Relaxed structures: RbSnSe2S

The amount of Te in RbSnSe2S was varied, by putting it in place of one S atom in cells of 50 and 20 atoms. In each cell the atoms and the lattice relaxed.

Te substituting for S in RbSnSe2S (P-1), 10% Te, relaxed in r2SCAN:
50
Lattice="8.62 4.2379 6.7126 -10.0918 -2.8086 6.8154 5.9948 -9.8713 6.571" pbc="T T T"
Rb 0.158 0.29 2.473
Se 0.209 -4.526 4.164
Rb 3.677 -3.145 4.19
Rb -3.233 -3.202 4.326
S 4.457 -7.02 5.136
S 2.324 -0.042 5.2
Se 5.895 -1.123 6.081
Sn -0.374 -6.037 6.194
Se -1.012 -1.177 6.198
Sn 4.464 0.953 6.217
Sn 7.988 0.432 7.147
Sn 3.151 -6.596 7.165
Se 1.724 -4.494 7.214
Sn 1.047 0.378 7.229
Se -5.227 -4.5 7.302
Se 6.542 2.51 7.266
S -1.701 -5.487 8.15
S 3.205 1.343 8.263
Te 5.489 -5.384 8.392
Rb 3.882 -2.226 9.123
Se 7.516 -1.218 9.09
Se 2.622 -8.209 9.155
Rb -3.029 -2.462 9.2
Se 0.467 -1.144 9.251
Se -2.87 -7.348 10.82
Se 10.91 -7.264 10.837
Rb 0.528 -5.734 10.77
Se 3.959 -7.339 10.954
Se 1.725 -0.124 11.021
Rb 7.545 -6.065 11.302
S 1.443 -10.122 11.915
S -0.84 -2.781 11.936
S 6.134 -2.825 11.855
Se -2.027 -10.97 12.801
Sn -3.414 -8.854 12.839
Se 2.719 -3.851 12.784
Sn 3.514 -8.989 12.901
Se 9.687 -3.893 12.887
Sn 1.289 -1.773 12.981
Se -1.154 -7.268 13.657
Sn 0.104 -9.443 13.822
Sn 4.826 -2.346 13.846
Se 5.613 -7.411 13.954
S 2.246 -8.52 14.912
S 0.012 -1.347 15.001
Rb 0.9 -5.404 15.818
Se 4.359 -3.998 15.783
Se -0.543 -10.925 15.859
Rb 7.875 -5.535 15.987
Rb 4.288 -8.705 17.681

Te substituting for S in RbSnSe2S (P-1), 10% Te, relaxed in PBEsol:
50
Lattice="8.5957 4.2339 6.6186 -10.0472 -2.8572 6.7316 5.857 -9.6372 6.4922" pbc="T T T"
Rb 0.17 0.284 2.414
Se 0.179 -4.444 4.118
Rb 3.633 -3.084 4.164
Rb -3.235 -3.199 4.307
S 4.35 -6.812 5.019
S 2.309 -0.006 5.084
Se 5.879 -1.124 6.012
Sn -0.434 -5.949 6.128
Se -0.99 -1.235 6.148
Sn 4.443 0.953 6.136
Sn 7.929 0.494 7.045
Sn 3.064 -6.431 7.071
Se 1.625 -4.337 7.114
Sn 1.041 0.386 7.128
Se -5.27 -4.418 7.214
Se 6.482 2.575 7.154
S -1.751 -5.436 8.102
S 3.194 1.306 8.198
Te 5.386 -5.259 8.339
Se 2.525 -8.049 9.03
Rb 3.806 -2.142 8.989
Se 7.418 -1.146 8.971
Rb -3.043 -2.437 9.063
Se 0.412 -1.114 9.137
Rb 0.485 -5.646 10.647
Se -2.883 -7.248 10.694
Se 10.778 -7.031 10.698
Se 3.916 -7.175 10.803
Se 1.718 -0.094 10.887
Rb 7.451 -5.898 11.169
S 1.339 -9.893 11.714
S -0.862 -2.717 11.731
S 6.058 -2.703 11.654
Se 2.694 -3.829 12.621
Se -2.086 -10.856 12.661
Sn 3.405 -8.801 12.745
Sn -3.488 -8.745 12.689
Se 9.612 -3.805 12.742
Sn 1.259 -1.751 12.818
Se -1.27 -7.083 13.473
Sn 0.006 -9.252 13.641
Sn 4.761 -2.269 13.665
Se 5.469 -7.164 13.758
S 2.137 -8.365 14.768
S -0.006 -1.387 14.861
Se -0.667 -10.739 15.648
Rb 0.837 -5.268 15.565
Se 4.283 -3.919 15.584
Rb 7.768 -5.364 15.747
Rb 4.164 -8.521 17.483

Te substituting for S in RbSnSe2S (P-1), 25% Te, relaxed in r2SCAN:
20
Lattice="-3.8264 2.8219 -6.7135 4.8093 7.0594 0.0199 5.3775 -4.2732 -6.9434" pbc="T T T"
Rb 1.656 -1.221 -11.193
Se 6.44 1.187 -9.516
Se -0.546 1.094 -9.23
Rb 3.08 2.232 -8.83
S 3.801 -1.374 -8.377
S 1.744 5.381 -8.249
Sn 6.045 -0.417 -7.522
Se 5.295 4.478 -7.329
Sn 3.8 6.53 -7.237
Se 8.311 1.16 -6.755
Sn 0.364 6.07 -6.373
Sn 2.527 -1.057 -6.296
Se 1.059 1.016 -6.145
S 2.482 7.016 -5.256
Te 4.893 0.155 -5.104
Se 6.814 4.381 -4.291
Se -0.326 4.594 -4.34
Rb 3.232 3.313 -4.238
Rb 4.678 6.956 -2.63
Se 2.079 1.766 -0.744

Te substituting for S in RbSnSe2S (P-1), 25% Te, relaxed in PBEsol:
20
Lattice="-3.7806 2.7518 -6.625 4.8333 6.9786 0.013 5.296 -4.144 -6.8324" pbc="T T T"
Rb 1.629 -1.142 -11.069
Se 6.426 1.238 -9.362
Se -0.501 1.088 -9.107
Rb 3.087 2.228 -8.694
S 3.751 -1.292 -8.299
S 1.772 5.342 -8.191
Sn 5.981 -0.369 -7.398
Se -1.671 4.44 -7.338
Se 5.31 4.394 -7.203
Sn 3.82 6.454 -7.134
Se 8.205 1.279 -6.656
Sn 0.399 5.994 -6.293
Sn 2.492 -1.001 -6.207
Se 1.023 1.074 -6.069
S 2.508 6.907 -5.139
Te 4.84 0.169 -4.97
Se -0.304 4.518 -4.281
Rb 3.229 3.304 -4.213
Se 6.774 4.367 -4.232
Rb 4.718 6.874 -2.589
